V3CrMo (Cmcm)

V3CrMo was derived from V3Cr2 (I4/mmm) by replacing 50% of the Cr by Mo in an ordered pattern.

Method
The geometry is from r2SCAN (our DFT code, 500 eV cutoff) under symmetry constraints. Values from the hybrid HSE06 (our DFT code), PBEsol (our DFT code) and the machine-learned potential PET-OMat-S follow a separate relaxation.

Computing times, on virtual CPUs of a shared AMD EPYC server
Method | k-points | One run
r2SCAN (our DFT code) | 8×8×8 | 97 s on 1 CPU
r2SCAN (VASP) | 8×8×8 | not given
PBEsol (our DFT code) | 8×8×8 | 62 s on 1 CPU
r2SCAN-L (VASP) | 8×8×8 | not given
MS2 (VASP) | 8×8×8 | not given
HSE06 (our DFT code) | 8×8×8 | 80 s on 12 CPUs
PET-OMat-S | n/a | under 1 s on 1 CPU
One run is the wall time to compute the 10-atom cell from scratch, at fixed geometry with those k-points, plus any analysis of its bands, orbitals and charges, which differs between methods.

The properties listed below are for a state with no moment on Cr. HSE06 tends to make a metal's bands too wide and its moments too large, so a GGA is often nearer to measurement. The density of states is a broadened average over interpolated bands, and can be 20% or more from the value at the Fermi level itself.

Structure
{"space_group": "Cmcm (No. 63)", "abc_angstrom": [4.19, 14.851, 4.258], "angles": [90, 90, 90], "sites": [["V", "4c", 0, 0.7497, 0.25], ["V", "4c", 0, 0.5531, 0.25], ["V", "4c", 0, 0.051, 0.75], ["Mo", "4c", 0, 0.35, 0.25], ["Cr", "4c", 0, 0.1479, 0.25]]}

Properties
Property | r2SCAN | HSE06 | PBEsol | PET-OMat-S
Formation energy (eV/atom) | −0.017 | 0.126 | −0.073 | −0.065
Volume per atom (Å³) | 13.25 | 13.08 | 12.97 | 13.46
Bulk modulus (GPa) | n/a | n/a | 228 | 202
Density of states within 0.4 eV of E_F (states/eV per atom) | 1.12 | 0.72 | 1.12 | n/a
Shear modulus (GPa) | n/a | n/a | 48 | 36
Debye temperature from elasticity (K) | n/a | n/a | 359 | 314

It has no band gap in r2SCAN, and the states at the Fermi level are mainly V d and Cr d. It has none in HSE06 either.

Stability
At 0 K, r2SCAN finds no imaginary vibration at the zone centre, though HSE06 finds it unstable against strain. Its r2SCAN energy of mixing from V3Cr2 and V3Mo2 in the I4/mmm structure is +22 meV/atom.